Trigonal Ba2HgIn2O6 from first principles

This crystal was modelled from Ba2HgB2O6 (R-3m; itself made from Ba2MgB2O6 by substitution) by replacing B by In.

Quantum ESPRESSO relaxed the cell in PBEsol, with GBRV 1.5 ultrasoft PBEsol pseudopotentials, cutoffs of 50 Ry for the orbitals and 400 Ry for the density, and Gaussian smearing of 0.02 eV. That geometry also served for the hybrid HSE06@PBE (GPAW). A copy was also relaxed with the machine-learned potential MACE-MPA-0.

Computing times, on virtual CPUs of a shared server
Method | k-points | One run
PBEsol (Quantum ESPRESSO) | 6×6×6 | 2.5 min on 8 CPUs
HSE06@PBE (GPAW) | 3×3×3 | not given
MACE-MPA-0 | n/a | under 1 s on 1 CPU
One run is the wall time to compute the 11-atom cell from scratch, at fixed geometry with those k-points, plus any analysis of its bands, orbitals and charges, which differs between methods.

A machine-learned potential finds that this structure, once disturbed, distorts and gains at least 289 meV per atom. Spin-orbit coupling is left out of the properties listed below, though the crystal holds Hg.

The crystal is trigonal (R-3m). Its primitive cell in extended XYZ format, in Å:
11
Lattice="3.1402 1.813 6.1021 -3.1402 1.813 6.1021 0 -3.6259 6.1021" pbc="T T T"
In 0 0 10.696
In 0 0 7.61
O -1.704 0.984 7.79
O 1.704 0.984 7.79
O 0 -1.968 7.79
O 0 1.968 10.516
O -1.704 -0.984 10.516
O 1.704 -0.984 10.516
Ba 0 0 3.671
Ba 0 0 14.636
Hg 0 0 0

Ba has 3 O at 2.58 Å; In has 3 O at 1.98 Å; Hg has 6 O at 2.37 Å.

At 0 K, MACE-MPA-0 finds it unstable, with imaginary vibration at the zone centre (down to 138i cm⁻¹).

Band gap (eV): PBEsol gives 0.29, HSE06@PBE gives 1.64
Formation energy (eV/atom): PBEsol gives −1.449, MACE-MPA-0 gives −1.550
Volume per atom (Å³): PBEsol gives 18.95, MACE-MPA-0 gives 20.10

The PBEsol gap is so narrow that the bands may be crossed or inverted.